Crystal record: W5Ge2Si8 (C2/m)

The starting structure is that of WSi2 (I4/mmm), with 1/5 of the Si replaced by Ge in one ordered arrangement.

How was it computed?
We optimised the atoms and lattice with plane-wave PBE in GPAW, keeping the symmetry. For comparison we relaxed it with the machine-learned potential SevenNet-0.

Computing times, on virtual CPUs of a shared server
Method | k-points | One run
PBE (GPAW) | 11×11×2 | 3.4 min on 8 CPUs
SevenNet-0 | n/a | under 1 s on 1 CPU
One run is the wall time to compute the 15-atom cell from scratch, at fixed geometry with those k-points, plus any analysis of its bands, orbitals and charges, which differs between methods.

The density of states is a broadened average over interpolated bands, and can be 20% or more from the value at the Fermi level itself.

Where are the atoms?
The crystal is monoclinic (C2/m). Its primitive cell in extended XYZ format, in Å:
15
Lattice="4.2942 -1.6272 -0.0092 4.2942 1.6272 -0.0092 -2.3883 0 15.082" pbc="T T T"
Si 6.746 0 2.584
Si 4.319 0 3.543
Si -0.6 0 5.556
Si 5.56 0 6.531
Si 0.641 0 8.533
Si 6.8 0 9.507
Si 1.881 0 11.521
Si -0.545 0 12.479
Ge 3.11 0 14.526
Ge 3.09 0 0.538
W 5.573 0 13.473
W 0.628 0 1.591
W 1.859 0 4.56
W 3.1 0 7.532
W 4.341 0 10.504

What does the calculation predict?
Method | Formation energy (eV/atom) | Bulk modulus (GPa) | Density of states within 0.4 eV of E_F (states/eV per atom)
PBE | −0.242 | n/a | 0.17
SevenNet-0 | −0.329 | 200 | n/a

What is known of its stability?
At 0 K, SevenNet-0 finds no imaginary vibration in a supercell of 60 atoms.